Relaxed structures: Mo3Ag

One point defect at a time was put into Mo3Ag: Ag-on-Mo antisite (8-fold site); Ag vacancy. The perfect cell has 36 atoms. Its lattice was held, and the atoms relaxed.

Mo3Ag (Cmmm), relaxed in r2SCAN:
{"group": "Cmmm", "cell": {"a": 3.187, "b": 4.387, "c": 9.152}, "sites": [["Ag", "2a", 0, 0, 0], ["Mo", "2d", 0, 0, 0.5], ["Mo", "4l", 0, 0.5, 0.2614]]}

A neutral Ag-on-Mo antisite (8-fold site) in Mo3Ag (Cmmm), 36-atom cell, relaxed in r2SCAN:
{"group": "Cmmm", "cell": {"a": 9.562, "b": 13.162, "c": 9.152}, "sites": [["Ag", "2a", 0, 0, 0], ["Ag", "2d", 0, 0, 0.5], ["Ag", "4g", 0.165, 0.5, 0], ["Ag", "4i", 0, 0.3325, 0], ["Ag", "8p", 0.1658, 0.1666, 0], ["Mo", "4h", 0.1686, 0.5, 0.5], ["Mo", "4j", 0, 0.3341, 0.5], ["Mo", "4l", 0, 0.5, 0.261], ["Mo", "8n", 0, 0.165, 0.2677], ["Mo", "8o", 0.1737, 0, 0.256], ["Mo", "8q", 0.17, 0.1687, 0.5], ["Mo", "16r", 0.1665, 0.3341, 0.2596]]}

A neutral Ag-on-Mo antisite (8-fold site) in Mo3Ag (Cmmm), 36-atom cell, relaxed in PBEsol:
{"group": "Cmmm", "cell": {"a": 9.52, "b": 13.044, "c": 9.066}, "sites": [["Ag", "2a", 0, 0, 0], ["Ag", "2d", 0, 0, 0.5], ["Ag", "4g", 0.1649, 0.5, 0], ["Ag", "4i", 0, 0.3327, 0], ["Ag", "8p", 0.1658, 0.1666, 0], ["Mo", "4h", 0.1679, 0.5, 0.5], ["Mo", "4j", 0, 0.3337, 0.5], ["Mo", "4l", 0, 0.5, 0.2603], ["Mo", "8n", 0, 0.1646, 0.2667], ["Mo", "8o", 0.1735, 0, 0.2553], ["Mo", "8q", 0.1704, 0.1684, 0.5], ["Mo", "16r", 0.1666, 0.3339, 0.2589]]}
